Relaxed structures from a DFT study of interstitial Mo in LiTaO3 (R3c)

They can include metastable forms and reference structures, such as a clean host or a free molecule. Learned potentials proposed many of the starting structures, and made any amorphous part.

A periodic cell (Li38MoO114Ta38, charge +3, atomic moments summing to 2.8 μB), relaxed in r2SCAN:
191
Lattice="7.706 10.3812 4.6005 12.8434 -1.483 -4.6005 -5.1374 11.8642 -4.6005" pbc="T T T"
O 8.461 8.942 -7.534
O 6.172 10.522 -7.543
O 8.617 11.672 -7.529
Li 5.157 8.89 -6.873
Li 7.701 13.357 -6.852
Li 10.285 8.886 -6.435
Ta 10.282 5.949 -6.191
Ta 2.605 10.328 -6.243
Ta 7.71 10.364 -6.182
Ta 10.279 14.813 -6.192
O 1.907 11.91 -5.261
O 12.205 3.018 -5.241
O 9.284 4.63 -5.234
O 6.796 5.729 -5.238
O 11.928 5.73 -5.244
O 4.498 7.476 -5.238
O 9.656 7.474 -5.201
O 1.543 9.073 -5.226
O 6.71 9.055 -5.23
O 11.847 9.063 -5.197
O -0.986 10.206 -5.234
O 4.217 10.176 -5.236
O 9.365 10.16 -5.213
O 7.08 11.896 -5.227
O 12.179 11.916 -5.238
O 4.139 13.5 -5.24
O 9.266 13.505 -5.238
O 6.788 14.615 -5.242
O 11.931 14.614 -5.244
O 9.635 16.348 -5.229
O 11.847 17.95 -5.23
Li 10.28 2.96 -4.599
Li 2.608 7.412 -4.579
Li 7.708 7.405 -4.568
Li 5.168 11.841 -4.594
Li 10.259 11.871 -4.551
Li 7.703 16.309 -4.6
Li 12.836 16.309 -4.575
Li 12.853 7.407 -4.55
Mo -0.006 11.859 -4.407
Ta 10.289 -0.012 -3.891
Ta 7.734 4.464 -3.902
Ta 12.866 4.455 -3.895
Ta -0.006 8.793 -3.928
Ta 5.137 8.9 -3.882
Li -2.623 10.361 -3.894
Ta 7.703 13.335 -3.889
Ta -2.664 13.416 -3.944
Ta 2.661 13.406 -3.935
Ta 12.852 13.371 -3.873
Ta 10.275 17.764 -3.906
Ta 15.409 17.795 -3.889
Ta 10.259 8.904 -3.797
O 0.653 10.448 -2.986
O -1.599 11.94 -3.005
O 0.893 13.138 -2.989
O 8.638 -0.217 -2.926
O 5.788 1.538 -2.934
O 10.924 1.52 -2.927
O 3.578 3.146 -2.928
O 8.715 3.127 -2.941
O 13.855 3.12 -2.944
O 11.199 4.241 -2.936
O 6.067 4.263 -2.933
O 3.205 6.003 -2.931
O 8.346 5.996 -2.936
O 13.491 5.98 -2.935
O 0.969 7.562 -2.909
O 6.134 7.58 -2.927
O 11.275 7.57 -2.905
O 3.474 8.687 -2.943
O 8.61 8.714 -2.898
O 13.768 8.686 -2.934
O -1.681 8.804 -2.939
O 5.765 10.441 -2.94
O 10.933 10.437 -2.905
O 16.058 10.432 -2.935
O 3.55 12.032 -2.934
O 8.718 12.033 -2.934
O 13.859 12.036 -2.94
O 6.05 13.143 -2.941
O 11.203 13.149 -2.931
O 16.346 13.15 -2.927
O -1.915 14.847 -2.932
O 3.236 14.885 -2.925
O 8.352 14.878 -2.929
O 13.501 14.897 -2.94
O 1.011 16.471 -2.929
O 6.144 16.475 -2.936
O 11.296 16.471 -2.938
O 16.429 16.483 -2.942
O 3.491 17.59 -2.929
O 8.631 17.591 -2.93
O 13.786 17.617 -2.917
O 10.924 19.313 -2.927
Li 7.717 1.481 -2.334
Li 10.272 5.945 -2.291
Li 15.416 5.923 -2.283
Li 5.133 5.962 -2.286
Li 2.575 10.364 -2.28
Li 7.69 10.4 -2.297
Li 12.86 10.389 -2.278
Li 0 14.846 -2.269
Li 5.164 14.84 -2.255
Li 10.293 14.827 -2.279
Li 15.415 14.845 -2.278
Li 7.713 19.271 -2.335
Li 0 5.914 -2.243
Ta -0.049 2.976 -1.629
Ta 5.168 3.032 -1.64
Ta 10.307 2.984 -1.63
Ta 2.587 7.43 -1.576
Ta 7.685 7.411 -1.57
Ta 12.857 7.413 -1.574
Ta 17.989 7.411 -1.58
Ta 5.096 11.881 -1.603
Ta 10.28 11.886 -1.571
Ta 15.426 11.88 -1.593
Ta 2.56 16.321 -1.586
Ta 7.727 16.29 -1.62
Ta 12.848 16.323 -1.577
Ta 0.008 11.868 -1.491
O 4.149 1.635 -0.667
O 1.649 2.757 -0.652
O 1.919 8.972 -0.652
O 1.953 0 -0.616
O 6.785 2.766 -0.628
O 4.485 4.503 -0.632
O 9.626 4.488 -0.637
O 1.566 6.102 -0.631
O 6.688 6.085 -0.626
O 11.843 6.087 -0.634
O 4.213 7.218 -0.617
O 9.343 7.205 -0.633
O 14.505 7.203 -0.627
O 17.343 8.941 -0.625
O 7.038 8.954 -0.638
O 12.209 8.952 -0.638
O 14.414 10.547 -0.636
O 19.55 10.541 -0.636
O 4.12 10.551 -0.638
O 9.259 10.56 -0.635
O 17.068 11.647 -0.629
O 1.649 11.688 -0.618
O 6.768 11.679 -0.641
O 11.93 11.674 -0.631
O 4.492 13.411 -0.634
O 9.63 13.419 -0.631
O 14.78 13.404 -0.632
O 1.566 14.987 -0.642
O 6.699 15.002 -0.639
O 11.845 15.006 -0.625
O 4.216 16.113 -0.631
O 9.354 16.126 -0.628
O 7.043 17.849 -0.64
O 1.945 17.859 -0.626
O 4.172 19.509 -0.612
O 1.659 20.558 -0.631
Li 10.278 8.907 -0.172
Li 2.57 4.489 0.006
Li 7.689 4.481 0.013
Li 5.135 8.901 0.028
Li 15.42 8.896 -0.024
Li 7.712 13.38 -0.008
Li 12.85 13.358 -0.018
Li 5.098 17.797 -0.027
Li 2.579 13.366 0.059
Ta 5.133 5.93 0.725
Ta 10.265 5.897 0.683
Ta 2.582 10.368 0.733
Ta 7.648 10.438 0.659
Ta 12.88 10.395 0.689
Ta 10.273 14.849 0.714
Ta 5.135 14.867 0.7
O 10.936 7.455 1.642
O 8.651 9.039 1.622
O 11.184 10.207 1.633
O 3.483 5.712 1.664
O 5.777 7.459 1.677
O 3.572 9.049 1.673
O 13.84 9.062 1.671
O 6.043 10.18 1.662
O 8.348 11.907 1.668
O 6.138 13.516 1.661
O 8.628 14.626 1.669
O 5.796 16.394 1.655
Li 7.659 7.393 2.31
Li 5.112 11.862 2.323
Li 10.282 11.908 2.259
Ta 10.199 8.909 2.777
Li 7.683 10.38 4.584

A periodic cell (Li38MoO114Ta38, charge +5, atomic moments summing to 0.9 μB), relaxed in r2SCAN:
191
Lattice="7.706 10.3812 4.6005 12.8434 -1.483 -4.6005 -5.1374 11.8642 -4.6005" pbc="T T T"
O 8.465 8.956 -7.543
O 6.167 10.514 -7.539
O 8.579 11.693 -7.51
Li 5.178 8.862 -6.882
Li 7.672 13.371 -6.83
Li 10.262 8.875 -6.439
Ta 2.637 10.259 -6.305
Ta 10.321 5.972 -6.225
Ta 7.691 10.34 -6.165
Ta 10.282 14.783 -6.21
O 9.314 4.624 -5.252
O 11.938 5.723 -5.252
O 12.172 11.915 -5.251
O 4.122 13.469 -5.282
O 11.929 14.606 -5.254
O 12.221 3.003 -5.244
O 6.807 5.728 -5.249
O 4.499 7.472 -5.242
O 9.66 7.465 -5.21
O 6.697 9.037 -5.23
O 11.843 9.048 -5.21
O 1.558 9.064 -5.22
O 4.202 10.18 -5.232
O 9.362 10.153 -5.221
O -0.882 10.315 -5.227
O 1.771 11.852 -5.23
O 7.071 11.882 -5.219
O 9.259 13.495 -5.243
O 6.776 14.6 -5.248
O 9.629 16.327 -5.237
O 11.848 17.937 -5.235
Li 10.308 2.931 -4.626
Li 2.624 7.392 -4.578
Li 7.706 7.408 -4.57
Li 5.168 11.823 -4.609
Li 7.686 16.298 -4.622
Li 12.848 16.302 -4.581
Li 12.854 7.397 -4.541
Mo 0.006 11.915 -4.47
Li 10.251 11.864 -4.546
Ta 7.815 4.487 -3.972
Ta 0.004 8.745 -3.968
Ta 2.717 13.431 -3.954
Ta 10.286 -0.023 -3.894
Ta 12.88 4.443 -3.904
Ta 5.126 8.898 -3.874
Li -2.613 10.373 -3.905
Ta 7.695 13.319 -3.894
Ta -2.748 13.409 -3.922
Ta 12.853 13.373 -3.876
Ta 10.271 17.711 -3.944
Ta 15.413 17.8 -3.884
Ta 10.248 8.892 -3.799
O 0.578 10.53 -3.074
O 0.892 13.073 -3.052
O 13.853 3.102 -2.952
O -1.665 8.816 -2.953
O -1.566 11.957 -3.047
O 3.538 12.022 -2.952
O -1.909 14.823 -2.951
O 16.445 16.485 -2.953
O 8.629 -0.216 -2.907
O 5.79 1.541 -2.944
O 10.912 1.516 -2.935
O 3.584 3.12 -2.898
O 8.713 3.137 -2.949
O 11.202 4.237 -2.94
O 6.091 4.316 -2.941
O 3.203 5.996 -2.931
O 8.358 6.001 -2.947
O 13.492 5.97 -2.935
O 0.971 7.572 -2.908
O 6.137 7.584 -2.929
O 11.278 7.57 -2.909
O 3.467 8.682 -2.941
O 8.607 8.708 -2.897
O 13.769 8.681 -2.938
O 5.762 10.44 -2.945
O 10.931 10.428 -2.915
O 16.052 10.429 -2.942
O 8.715 12.028 -2.933
O 13.859 12.035 -2.945
O 6.043 13.144 -2.949
O 11.207 13.139 -2.935
O 16.352 13.152 -2.927
O 3.253 14.879 -2.928
O 8.355 14.871 -2.93
O 13.503 14.894 -2.944
O 1.026 16.456 -2.939
O 6.152 16.478 -2.937
O 11.303 16.459 -2.939
O 3.497 17.584 -2.928
O 8.644 17.582 -2.933
O 13.796 17.607 -2.918
O 10.937 19.284 -2.934
Li 7.742 1.498 -2.425
Li 7.723 19.254 -2.414
Li 15.422 5.91 -2.311
Li 5.129 6.021 -2.29
Li 10.286 5.953 -2.288
Li 2.576 10.369 -2.279
Li 7.685 10.393 -2.318
Li 12.86 10.385 -2.291
Li 0 14.847 -2.274
Li 10.303 14.805 -2.284
Li 15.419 14.852 -2.329
Li 0.009 5.894 -2.242
Li 5.181 14.845 -2.241
Ta 5.249 3.122 -1.756
Ta 10.314 2.997 -1.653
Ta -0.056 2.961 -1.641
Ta 2.593 7.426 -1.568
Ta 7.685 7.401 -1.571
Ta 12.865 7.404 -1.585
Ta 17.989 7.4 -1.584
Ta 5.084 11.881 -1.616
Ta 10.276 11.874 -1.584
Ta 15.429 11.879 -1.604
Ta 2.557 16.327 -1.578
Ta 7.743 16.266 -1.638
Ta 12.848 16.317 -1.576
Ta -0.008 11.861 -1.468
O 1.69 2.726 -0.688
O 1.916 8.968 -0.657
O 6.765 11.679 -0.652
O 1.561 14.978 -0.658
O 7.034 17.869 -0.667
O 1.969 0.003 -0.613
O 4.273 1.466 -0.599
O 6.782 2.733 -0.641
O 4.496 4.452 -0.623
O 9.627 4.477 -0.628
O 1.57 6.093 -0.636
O 6.683 6.072 -0.64
O 11.838 6.088 -0.638
O 4.221 7.193 -0.625
O 9.343 7.197 -0.631
O 14.506 7.19 -0.627
O 7.04 8.944 -0.638
O 12.217 8.943 -0.637
O 17.343 8.927 -0.62
O 4.117 10.547 -0.646
O 19.557 10.533 -0.625
O 9.259 10.552 -0.635
O 14.415 10.55 -0.641
O 17.065 11.631 -0.632
O 1.647 11.677 -0.641
O 11.929 11.658 -0.642
O 4.497 13.409 -0.636
O 9.647 13.408 -0.626
O 14.787 13.403 -0.63
O 6.705 15.006 -0.641
O 11.858 14.994 -0.615
O 4.217 16.104 -0.636
O 9.353 16.113 -0.617
O 1.959 17.863 -0.627
O 4.218 19.525 -0.604
O 1.667 20.542 -0.645
Li 10.281 8.902 -0.218
Li 15.411 8.89 -0.084
Li 12.861 13.331 -0.128
Li 5.085 17.788 -0.053
Li 2.586 4.468 -0.022
Li 7.693 4.492 0.016
Li 5.13 8.888 0.023
Li 2.581 13.36 0.049
Li 7.719 13.379 -0.019
Ta 7.621 10.443 0.628
Ta 5.134 5.911 0.724
Ta 10.267 5.893 0.683
Ta 2.588 10.359 0.73
Ta 12.879 10.385 0.668
Ta 10.279 14.841 0.715
Ta 5.137 14.864 0.697
O 8.647 9.036 1.624
O 11.192 10.214 1.637
O 5.809 16.395 1.639
O 3.483 5.69 1.655
O 5.77 7.442 1.673
O 10.946 7.461 1.652
O 3.574 9.041 1.671
O 13.849 9.057 1.658
O 6.041 10.167 1.66
O 8.335 11.897 1.655
O 6.142 13.512 1.666
O 8.642 14.608 1.671
Li 10.229 11.904 2.164
Li 7.641 7.381 2.297
Li 5.104 11.853 2.317
Ta 10.17 8.908 2.737
Li 7.658 10.353 4.561

A periodic cell (Li16MoO48Ta16), relaxed in r2SCAN:
81
Lattice="5.1374 -8.8982 0 -5.1374 -8.8982 0 -5.1374 -2.9661 -9.201" pbc="T T T"
Li -7.637 -16.313 -9.185
Li -2.574 -16.308 -9.174
Li -0.038 -11.917 -9.196
Li -5.17 -11.789 -9.197
Ta -2.568 -10.377 -8.733
Ta -5.047 -14.831 -8.489
Ta -7.759 -10.289 -8.484
Ta -5.196 -6.017 -8.484
O -1.592 -11.644 -7.551
O -4.115 -16.148 -7.471
O -6.76 -15.073 -7.521
O -1.662 -15.044 -7.465
O -6.697 -11.66 -7.524
O -4.16 -10.598 -7.543
O -1.973 -8.9 -7.547
O -7.071 -8.83 -7.474
O -4.537 -4.407 -7.524
O -4.226 -19.411 -7.436
O -4.431 -13.331 -7.435
O -4.198 -7.291 -7.434
Li -7.708 -13.337 -7
Li -5.147 -17.736 -6.877
Li -2.524 -13.355 -6.914
Li -5.187 -8.919 -6.869
Ta -5.205 -11.862 -6.266
Ta 0.027 -11.918 -6.262
Li -2.595 -10.362 -6.29
Ta -2.545 -7.354 -6.255
Ta -2.572 -16.311 -6.083
O -0.824 -10.409 -5.256
O -3.615 -17.608 -5.151
O -6.139 -13.196 -5.242
O -1.025 -13.156 -5.233
O -3.487 -11.871 -5.245
O -5.76 -10.329 -5.233
O -3.415 -8.848 -5.25
O -0.943 -7.639 -5.226
O -3.241 -5.888 -5.237
O -3.5 -3.15 -5.23
O -3.175 -14.768 -5.136
O -6.064 -7.663 -5.148
Li -2.562 -19.214 -4.595
Li -5.1 -14.858 -4.603
Li -0.056 -14.842 -4.595
Mo -2.574 -10.38 -3.955
Ta -2.573 -13.145 -3.883
Ta -4.976 -9 -3.879
Ta -0.176 -8.99 -3.883
Ta -2.569 -4.442 -3.926
O -1.631 -18.056 -2.923
Li -2.574 -16.301 -2.933
O -1.537 -14.61 -2.918
O 0.941 -13.579 -2.932
O -4.203 -13.482 -2.915
O 0.934 -10.229 -2.917
O -4.451 -7.415 -2.916
O 0.58 -7.362 -2.92
O -1.561 -5.733 -2.93
O -1.966 -2.924 -2.928
O -1.71 -11.853 -2.651
O -4.285 -10.377 -2.638
O -1.717 -8.902 -2.642
Li 0.137 -11.894 -2.195
Li -2.609 -7.274 -2.18
Li -0.107 -3.061 -2.181
Ta -0.041 -14.822 -1.665
Ta 2.583 -10.342 -1.654
Ta 0.013 -5.968 -1.662
Ta -2.575 -10.38 -1.363
O -0.964 -16.207 -0.662
O 1.84 -8.863 -0.652
O 1.661 -6.068 -0.652
O -0.588 -13.336 -0.573
O 1.553 -11.714 -0.633
O -1.012 -7.178 -0.576
O -3.488 -6.137 -0.625
O -0.652 -4.388 -0.63
O -0.992 -1.717 -0.57
O -3.538 -11.756 -0.443
O -0.902 -10.523 -0.441
O -3.283 -8.855 -0.446

A periodic cell (Li38MoO114Ta38), relaxed in r2SCAN:
191
Lattice="7.706 10.3812 4.6005 12.8434 -1.483 -4.6005 -5.1374 11.8642 -4.6005" pbc="T T T"
Li 7.754 10.405 -9.122
O 8.329 8.923 -7.515
O 6.138 10.54 -7.519
O 8.666 11.6 -7.518
Li 5.204 8.886 -6.857
Li 7.74 13.298 -6.917
Li 10.173 8.817 -6.776
Ta 2.605 10.32 -6.268
Ta 10.308 5.951 -6.205
Ta 7.739 10.415 -6.196
Ta 10.272 14.791 -6.206
O 1.55 9.07 -5.255
O -0.91 10.337 -5.274
O 1.78 11.845 -5.273
O 12.197 2.998 -5.208
O 9.285 4.624 -5.234
O 6.785 5.739 -5.215
O 11.932 5.72 -5.223
O 4.477 7.478 -5.23
O 9.638 7.461 -5.22
O 6.685 9.066 -5.237
O 9.335 10.137 -5.172
O 4.193 10.196 -5.223
O 7.057 11.921 -5.224
O 4.084 13.505 -5.204
O 9.258 13.504 -5.222
O 6.767 14.632 -5.205
O 11.915 14.616 -5.221
O 9.633 16.339 -5.231
O 11.852 17.947 -5.213
O 11.882 9.003 -5.068
O 12.13 11.902 -5.066
Li 12.884 7.377 -4.558
Li 7.698 7.453 -4.585
Li 5.111 11.879 -4.581
Li 10.216 11.851 -4.563
Li 12.877 16.298 -4.59
Li 10.291 2.964 -4.538
Li 2.518 7.447 -4.514
Li 7.694 16.297 -4.545
Mo 0.001 11.866 -3.993
Ta 10.293 -0.005 -3.878
Ta 12.82 4.412 -3.895
Ta 7.75 4.469 -3.915
Ta 5.154 8.902 -3.897
Ta 0.015 9.085 -3.887
Ta -2.425 13.244 -3.886
Ta 2.401 13.269 -3.885
Ta 7.68 13.383 -3.89
Ta 10.264 17.745 -3.916
Ta 15.408 17.782 -3.898
Ta 10.271 8.869 -3.844
Ta 12.817 13.362 -3.842
O 5.747 1.476 -2.95
O 6.065 4.24 -2.951
O 10.913 19.319 -2.953
O 8.623 -0.191 -2.916
O 10.919 1.522 -2.898
O 3.559 3.117 -2.914
O 8.714 3.132 -2.93
O 13.856 3.104 -2.93
O 11.198 4.227 -2.916
O 3.212 5.976 -2.916
O 8.356 5.975 -2.91
O 13.491 5.965 -2.929
O 11.247 7.524 -2.877
O 1.034 7.642 -2.918
O 6.148 7.578 -2.929
O -1.618 8.746 -2.916
O 3.521 8.683 -2.911
O 8.608 8.681 -2.895
O 13.782 8.669 -2.891
O 5.766 10.448 -2.926
O 10.889 10.424 -2.891
O 16.115 10.431 -2.879
O 3.509 12.025 -2.915
O 8.692 12.03 -2.929
O 13.855 12.054 -2.891
O 6.032 13.147 -2.928
O 11.164 13.193 -2.88
O 16.341 13.154 -2.927
O -1.894 14.827 -2.916
O 3.138 14.873 -2.916
O 8.333 14.884 -2.916
O 13.485 14.898 -2.896
O 0.989 16.506 -2.912
O 6.131 16.478 -2.897
O 11.268 16.468 -2.911
O 16.44 16.48 -2.929
O 3.487 17.591 -2.919
O 8.629 17.583 -2.927
O 13.763 17.58 -2.924
O 0.856 10.396 -2.673
O -1.7 11.867 -2.672
O 0.846 13.336 -2.672
Li 12.843 10.382 -2.48
Li 0.019 5.993 -2.356
Li 7.687 1.491 -2.32
Li 15.429 5.913 -2.323
Li 5.111 6 -2.257
Li 7.679 10.376 -2.317
Li 5.071 14.826 -2.32
Li 15.42 14.858 -2.316
Li 7.718 19.291 -2.319
Li 10.263 5.891 -2.247
Li 2.693 10.331 -2.176
Li 10.241 14.862 -2.249
Li -0.025 14.959 -2.178
Li 5.136 0.003 -1.717
Ta 5.171 3.028 -1.663
Ta 5.064 20.761 -1.665
Ta 10.233 2.925 -1.553
Ta 0.055 2.956 -1.553
Ta 12.846 7.348 -1.607
Ta 2.519 7.429 -1.595
Ta 7.697 7.408 -1.57
Ta 17.986 7.414 -1.57
Ta 5.101 11.883 -1.605
Ta 10.215 11.892 -1.608
Ta 15.462 11.901 -1.605
Ta 2.576 16.268 -1.598
Ta 12.841 16.325 -1.573
Ta 7.687 16.37 -1.551
Ta -0.001 11.864 -1.391
O 1.939 0.056 -0.654
O 4.263 1.554 -0.669
O 6.781 2.744 -0.65
O 12.158 8.927 -0.68
O 14.443 10.516 -0.682
O 11.925 11.704 -0.68
O 1.674 2.723 -0.605
O 4.483 4.466 -0.621
O 9.629 4.494 -0.613
O 1.557 6.086 -0.623
O 6.692 6.071 -0.631
O 11.847 6.07 -0.599
O 4.215 7.189 -0.636
O 9.344 7.207 -0.605
O 14.483 7.194 -0.615
O 1.965 8.949 -0.57
O 7.044 8.941 -0.612
O 17.339 8.943 -0.608
O 4.127 10.548 -0.624
O 19.547 10.546 -0.613
O 9.26 10.555 -0.616
O 6.761 11.667 -0.631
O 17.07 11.677 -0.6
O 4.493 13.409 -0.618
O 9.608 13.399 -0.601
O 14.782 13.395 -0.615
O 1.539 15.027 -0.571
O 6.72 15.004 -0.598
O 11.841 14.997 -0.604
O 4.222 16.104 -0.623
O 9.347 16.11 -0.611
O 1.938 17.857 -0.636
O 7.081 17.887 -0.601
O 4.164 19.448 -0.623
O 1.668 20.563 -0.63
O 1.67 11.724 -0.462
Li 2.568 4.423 0.023
Li 5.102 8.875 0.014
Li 10.248 8.896 -0.027
Li 15.426 8.881 -0.027
Li 2.578 13.406 0.04
Li 12.851 13.371 -0.022
Li 5.159 17.81 0.031
Li 7.697 4.395 0.079
Li 7.695 13.365 0.069
Ta 12.838 10.381 0.471
Ta 5.121 5.948 0.705
Ta 10.259 5.919 0.723
Ta 7.66 10.414 0.685
Ta 5.172 14.832 0.71
Ta 10.272 14.846 0.719
Ta 2.59 10.398 0.759
O 8.702 9.071 1.65
O 13.813 9.114 1.649
O 3.48 5.706 1.674
O 5.772 7.469 1.674
O 10.931 7.459 1.683
O 3.588 9.052 1.705
O 6.055 10.185 1.689
O 11.258 10.177 1.65
O 8.338 11.917 1.671
O 6.149 13.522 1.684
O 8.634 14.626 1.701
O 5.791 16.384 1.671
Li 7.658 7.366 2.342
Li 10.273 11.847 2.282
Li 5.178 11.881 2.357

A periodic cell (Li16MoO48Ta16, charge +6), relaxed in HSE06:
81
Lattice="5.1374 -8.8982 0 -5.1374 -8.8982 0 -5.1374 -2.9661 -9.201" pbc="T T T"
Ta -5.029 -14.815 -8.524
Ta -2.516 -10.356 -8.486
Ta -7.769 -10.29 -8.518
Ta -5.125 -6.016 -8.378
O -6.768 -11.714 -7.555
O -4.191 -19.471 -7.452
O -4.099 -16.12 -7.487
O -6.706 -14.986 -7.486
O -4.44 -13.284 -7.485
O -1.514 -11.661 -7.498
O -4.196 -10.566 -7.547
O -7.066 -8.847 -7.481
O -1.91 -8.817 -7.508
O -4.432 -4.439 -7.454
O -1.62 -15.029 -7.441
O -4.115 -7.261 -7.374
Li -5.117 -17.768 -6.993
Li -2.516 -13.318 -7.019
Li -5.132 -8.903 -6.97
Li -2.543 -4.454 -6.812
Ta -5.276 -11.812 -6.456
Ta 0.083 -11.999 -6.275
Ta -2.389 -7.284 -6.277
Ta -2.564 -16.321 -6.218
O -3.564 -17.649 -5.203
O -3.207 -14.768 -5.189
O -1.024 -13.13 -5.18
O -6.059 -13.044 -5.183
O -0.864 -10.356 -5.155
O -5.667 -10.347 -5.196
O -0.881 -7.652 -5.179
O -6.028 -7.636 -5.213
O -3.096 -5.874 -5.194
O -3.513 -3.163 -5.171
O -3.393 -11.804 -5.137
O -3.348 -8.937 -5.115
Li -5.182 -14.756 -4.622
Li -7.685 -10.425 -4.637
Li -5.021 -5.905 -4.617
Mo -2.512 -10.388 -4.421
Ta -2.542 -13.518 -3.875
Li -5.215 -11.841 -3.866
Ta -5.248 -8.8 -3.872
Ta 0.183 -8.794 -3.838
Ta -2.549 -4.437 -3.845
O -1.971 -11.708 -3.02
O -4.028 -10.235 -3.011
O -1.653 -9.208 -3.012
O -1.61 -17.982 -2.864
O -1.557 -14.679 -2.861
O 0.961 -13.552 -2.903
O -4.197 -13.428 -2.91
O 1.043 -10.185 -2.891
O -4.469 -7.359 -2.924
O 0.709 -7.338 -2.859
O -1.496 -5.724 -2.908
O -1.806 -2.9 -2.905
Li 0.052 -11.839 -2.352
Li -2.535 -7.374 -2.364
Li 2.604 -7.414 -2.115
Li 0.034 -3.003 -1.802
Ta 0.037 -14.8 -1.564
Ta 2.638 -10.394 -1.544
Ta 0.009 -5.91 -1.543
Ta -2.559 -10.372 -1.404
O -0.97 -16.098 -0.6
O -0.591 -13.259 -0.613
O 1.61 -11.696 -0.594
O -0.889 -10.546 -0.592
O 2.028 -8.852 -0.608
O -3.232 -8.83 -0.608
O -1.013 -7.215 -0.619
O -3.47 -6.099 -0.588
O 1.66 -6.146 -0.616
O -0.884 -1.738 -0.551
O -3.534 -11.707 -0.536
O -0.582 -4.394 -0.526
Li 0.09 -8.825 -0.222
Li -2.508 -13.402 -0.069
Li 5.087 -8.888 -0.052
Li -2.523 -4.425 -0.054

A periodic cell (Li16MoO48Ta16, charge +5, net moment 1 μB), relaxed in HSE06:
81
Lattice="5.1374 -8.8982 0 -5.1374 -8.8982 0 -5.1374 -2.9661 -9.201" pbc="T T T"
Li -0.033 -11.857 -9.199
Ta -5.032 -14.833 -8.531
Ta -2.509 -10.358 -8.486
Ta -7.745 -10.31 -8.506
Ta -5.126 -5.984 -8.364
O -4.175 -19.476 -7.464
O -4.111 -16.132 -7.488
O -6.712 -14.974 -7.491
O -4.438 -13.294 -7.514
O -6.713 -11.685 -7.54
O -1.511 -11.658 -7.506
O -4.181 -10.553 -7.543
O -7.06 -8.833 -7.497
O -1.914 -8.808 -7.517
O -4.452 -4.414 -7.462
O -1.628 -15.018 -7.442
O -4.12 -7.251 -7.377
Li -5.128 -17.797 -6.953
Li -2.521 -13.291 -6.961
Li -5.135 -8.904 -6.963
Li -2.544 -4.406 -6.826
Ta -5.191 -11.831 -6.411
Ta -2.393 -7.275 -6.279
Ta -2.561 -16.321 -6.222
Ta 0.06 -11.951 -6.222
O -3.543 -17.658 -5.211
O -3.217 -14.785 -5.189
O -1.003 -13.153 -5.183
O -6.059 -13.055 -5.181
O -3.427 -11.92 -5.173
O -0.768 -10.367 -5.17
O -5.666 -10.338 -5.195
O -0.879 -7.651 -5.197
O -6.035 -7.635 -5.213
O -3.101 -5.874 -5.191
O -3.493 -3.168 -5.181
O -3.375 -8.896 -5.115
Li -7.667 -10.434 -4.652
Li -5.036 -5.905 -4.612
Li -0.046 -5.887 -4.599
Mo -2.531 -10.33 -4.402
Ta -2.574 -13.479 -3.912
Li -5.17 -11.847 -3.86
Ta -5.263 -8.814 -3.865
Ta 0.18 -8.833 -3.862
Ta -2.541 -4.434 -3.848
O -1.99 -11.692 -3.029
O -4.093 -10.253 -2.991
O -1.631 -9.183 -3.002
O -1.638 -17.97 -2.866
O -1.556 -14.63 -2.873
O 0.971 -13.545 -2.899
O -4.207 -13.445 -2.902
O 1.047 -10.201 -2.888
O -4.477 -7.361 -2.929
O 0.687 -7.35 -2.879
O -1.503 -5.728 -2.907
O -1.8 -2.897 -2.908
Li 0.031 -11.846 -2.364
Li -2.532 -7.376 -2.35
Li 2.586 -7.387 -2.139
Li 0.027 -2.993 -1.798
Ta 0.035 -14.807 -1.577
Ta 2.63 -10.392 -1.541
Ta 0.012 -5.911 -1.547
Ta -2.565 -10.379 -1.421
O -0.971 -16.104 -0.61
O -0.595 -13.265 -0.616
O 1.613 -11.707 -0.597
O -0.896 -10.561 -0.605
O 2.013 -8.857 -0.603
O -3.22 -8.836 -0.607
O -1.006 -7.219 -0.623
O 1.666 -6.151 -0.629
O -3.473 -6.116 -0.595
O -0.888 -1.731 -0.555
O -3.535 -11.705 -0.536
O -0.573 -4.393 -0.526
Li 0.072 -8.835 -0.19
Li -2.519 -13.403 -0.076
Li -2.513 -4.446 -0.054
